Relaxed structures: Ta6Al7

Films of Ta6Al7 with (10-11) faces were cut to different thicknesses. Each has the bulk's composition, and bare surfaces. The in-plane lattice was held at the bulk's, and all atoms relaxed.

The (10-11) surface of Ta6Al7 (R-3m), 4.4 Å film, relaxed in r2SCAN:
13
Lattice="9.6766 0.0058 0 -1.3546 4.9318 0 0 0 16.9599" pbc="T T F"
Al 6.427 1.765 6.639
Ta 4.466 3.878 6.921
Ta 7.138 4.613 7.316
Al 1.21 1.625 7.751
Al 0.516 4.153 7.751
Ta 4.008 1.101 7.911
Al 8.32 2.285 8.48
Ta 2.956 3.464 9.049
Al 6.448 0.412 9.209
Al 5.754 2.939 9.209
Ta 8.148 4.89 9.644
Ta 2.499 0.686 10.039
Al 0.537 2.799 10.32

The (10-11) surface of Ta6Al7 (R-3m), 4.4 Å film, relaxed in PBEsol:
13
Lattice="9.63 0 0 -1.351 4.9189 0 0 0 16.9599" pbc="T T F"
Al 6.399 1.758 6.634
Ta 4.441 3.865 6.96
Ta 7.092 4.593 7.331
Al 1.205 1.624 7.723
Al 0.514 4.138 7.723
Ta 3.993 1.097 7.901
Al 8.279 2.274 8.48
Ta 2.935 3.451 9.059
Al 6.414 0.41 9.237
Al 5.723 2.924 9.237
Ta 8.115 4.874 9.629
Ta 2.487 0.683 10
Al 0.529 2.79 10.326

The (10-11) surface of Ta6Al7 (R-3m), 8.7 Å film, relaxed in r2SCAN:
26
Lattice="9.6766 0.0058 0 -1.3546 4.9318 0 0 0 21.3216" pbc="T T F"
Al 6.414 1.762 6.482
Ta 4.519 3.893 6.81
Ta 7.202 4.63 7.219
Al 1.285 1.631 7.861
Al 0.583 4.186 7.861
Ta 4.074 1.119 7.956
Al 8.412 2.31 8.2
Al 6.57 0.475 8.944
Al 5.891 2.947 8.944
Ta 3.07 3.495 9.231
Ta 7.865 4.812 9.938
Al 0.456 2.777 10.159
Ta 2.258 0.62 10.464
Ta 4.705 1.292 10.858
Al 5.153 4.067 11.163
Ta 7.42 2.038 11.383
Ta 2.539 3.349 12.091
Al 0.393 1.437 12.377
Al -0.282 3.897 12.377
Al 6.873 4.54 13.122
Ta 2.889 0.793 13.366
Al 5.678 0.281 13.46
Al 5.025 2.658 13.46
Ta 8.083 2.22 14.103
Ta 1.089 2.951 14.511
Al 0.548 0.151 14.839

The (10-11) surface of Ta6Al7 (R-3m), 8.7 Å film, relaxed in PBEsol:
26
Lattice="9.63 0 0 -1.351 4.9189 0 0 0 21.3216" pbc="T T F"
Al 6.373 1.75 6.48
Ta 4.479 3.875 6.843
Ta 7.159 4.611 7.233
Al 1.298 1.634 7.844
Al 0.6 4.177 7.844
Ta 4.059 1.115 7.978
Al 8.381 2.302 8.175
Al 6.544 0.473 8.96
Al 5.867 2.936 8.96
Ta 3.056 3.484 9.243
Ta 7.827 4.795 9.929
Al 0.449 2.768 10.147
Ta 2.25 0.618 10.453
Ta 4.678 1.285 10.869
Al 5.127 4.053 11.174
Ta 7.38 2.027 11.393
Ta 2.521 3.337 12.079
Al 0.384 1.43 12.362
Al -0.29 3.886 12.362
Al 6.826 4.52 13.147
Ta 2.869 0.788 13.344
Al 5.63 0.268 13.478
Al 4.977 2.645 13.478
Ta 8.048 2.211 14.089
Ta 1.098 2.947 14.478
Al 0.555 0.152 14.841

The (10-11) surface of Ta6Al7 (R-3m), 13.1 Å film, relaxed in r2SCAN:
39
Lattice="9.6766 0.0058 0 -1.3546 4.9318 0 0 0 25.6833" pbc="T T F"
Al 6.403 1.759 6.472
Ta 4.503 3.889 6.813
Ta 7.206 4.631 7.225
Al 1.263 1.624 7.845
Al 0.561 4.181 7.845
Ta 4.044 1.111 7.956
Al 8.409 2.31 8.18
Al 6.57 0.487 8.916
Al 5.897 2.937 8.916
Ta 3.05 3.49 9.196
Ta 7.864 4.812 9.997
Al 0.447 2.775 10.165
Ta 2.26 0.621 10.434
Ta 4.693 1.289 10.873
Al 5.125 4.06 11.065
Ta 7.392 2.03 11.374
Ta 2.59 3.363 12.084
Al 0.482 1.475 12.392
Al -0.187 3.909 12.392
Al 6.964 4.565 12.842
Al 5.793 0.282 13.291
Al 5.125 2.716 13.291
Ta 3.016 0.828 13.6
Ta 7.891 2.167 14.309
Al 0.481 0.132 14.618
Ta 0.913 2.903 14.81
Ta 3.347 3.571 15.249
Al 5.16 1.417 15.518
Ta 6.065 4.318 15.686
Ta 2.557 0.702 16.487
Al -0.29 1.255 16.767
Al -0.963 3.705 16.767
Al 6.874 1.888 17.503
Ta 1.563 3.081 17.727
Al 5.045 0.011 17.838
Al 4.343 2.568 17.838
Ta 6.723 4.498 18.458
Ta 1.103 0.303 18.87
Al 8.88 2.439 19.212

The (10-11) surface of Ta6Al7 (R-3m), 13.1 Å film, relaxed in PBEsol:
39
Lattice="9.63 0 0 -1.351 4.9189 0 0 0 25.6833" pbc="T T F"
Al 6.366 1.748 6.476
Ta 4.463 3.871 6.852
Ta 7.165 4.613 7.244
Al 1.276 1.627 7.835
Al 0.576 4.172 7.835
Ta 4.028 1.106 7.987
Al 8.377 2.301 8.169
Al 6.547 0.485 8.936
Al 5.877 2.927 8.936
Ta 3.038 3.479 9.215
Ta 7.827 4.795 10
Al 0.443 2.767 10.163
Ta 2.252 0.619 10.43
Ta 4.666 1.282 10.885
Al 5.095 4.044 11.074
Ta 7.356 2.02 11.385
Ta 2.572 3.351 12.087
Al 0.484 1.473 12.386
Al -0.183 3.9 12.386
Al 6.928 4.548 12.842
Al 5.76 0.277 13.297
Al 5.093 2.704 13.297
Ta 3.005 0.825 13.597
Ta 7.851 2.156 14.298
Al 0.482 0.132 14.609
Ta 0.911 2.895 14.798
Ta 3.325 3.558 15.253
Al 5.134 1.41 15.52
Ta 6.029 4.301 15.683
Ta 2.539 0.697 16.468
Al -0.3 1.25 16.747
Al -0.97 3.691 16.747
Al 6.83 1.876 17.514
Ta 1.549 3.07 17.696
Al 5.001 0.005 17.849
Al 4.301 2.55 17.849
Ta 6.691 4.483 18.439
Ta 1.114 0.306 18.832
Al 8.841 2.428 19.207
